Relaxed structures: HfTiN2

In HfTiN2, every Hf atom was replaced by Si or Nb. Each began in the structure of HfTiN2, and the atoms and the lattice relaxed within its symmetry.

HfTiN2 (P4/nmm), relaxed in PBEsol:
{"group": "P4/nmm", "origin": 2, "cell": {"a": 3.1, "c": 8.731}, "sites": [["Hf", "2c", 0.25, 0.25, 0.1358], ["N", "2c", 0.25, 0.25, 0.3808], ["N", "2c", 0.25, 0.25, 0.871], ["Ti", "2c", 0.25, 0.25, 0.6143]]}

NbTiN2 (P4/nmm), held on the lattice of HfTiN2, relaxed in PBEsol:
{"group": "P4/nmm", "origin": 2, "cell": {"a": 3.1, "c": 8.731}, "sites": [["N", "2c", 0.25, 0.25, 0.378], ["N", "2c", 0.25, 0.25, 0.866], ["Nb", "2c", 0.25, 0.25, 0.1243], ["Ti", "2c", 0.25, 0.25, 0.6188]]}
